Crystal record: CaYZn2Ga4 (Amm2)

CaYZn2Ga4 was modelled from CaYAu2Ga4 (Amm2) by replacing Au by Zn.

Structure relaxed by r2SCAN in the program VASP. Relaxed separately: PBEsol (VASP) and the machine-learned potential PET-MAD-S 1.6.

Computing times, on virtual CPUs of a shared Intel Xeon server
Method | k-points | One run
r2SCAN (VASP) | 5×9×9 | not given
r2SCAN (GPAW) | 5×9×9 | 3.5 min on 8 CPUs
PBEsol (VASP) | 5×9×9 | not given
MS0 (VASP) | 5×9×9 | not given
PET-MAD-S 1.6 | n/a | under 1 s on 1 CPU
One run is the wall time to compute the 8-atom cell from scratch, at fixed geometry with those k-points, plus any analysis of its bands, orbitals and charges, which differs between methods.

The density of states is a broadened average over interpolated bands, and can be 20% or more from the value at the Fermi level itself.

The crystal is orthorhombic (Amm2). Its primitive cell in JSON:
{"lattice_angstrom": [[6.6359, 0.0, 0.0], [0.0, 2.1823, 5.2402], [0.0, -2.1823, 5.2402]], "species": ["Ca", "Ga", "Ga", "Ga", "Ga", "Y", "Zn", "Zn"], "fractional": [[0.0, 0.0031, 0.0031], [0.1981, 0.7108, 0.7108], [0.8019, 0.7108, 0.7108], [0.3051, 0.4709, 0.4709], [0.6949, 0.4709, 0.4709], [0.5, 0.1843, 0.1843], [0.0, 0.294, 0.294], [0.5, 0.8907, 0.8907]]}

Formation energy (eV/atom): r2SCAN gives −0.465, PBEsol gives −0.450, PET-MAD-S 1.6 gives −0.497
Volume per atom (Å³): r2SCAN gives 18.97, PBEsol gives 18.51, PET-MAD-S 1.6 gives 18.93
Bulk modulus (GPa): PET-MAD-S 1.6 gives 64
Density of states at E_F (states/eV per atom): r2SCAN gives 0.32, PBEsol gives 0.35

It has no band gap in r2SCAN.

At 0 K, PET-MAD-S 1.6 finds no imaginary vibration in a supercell of 64 atoms.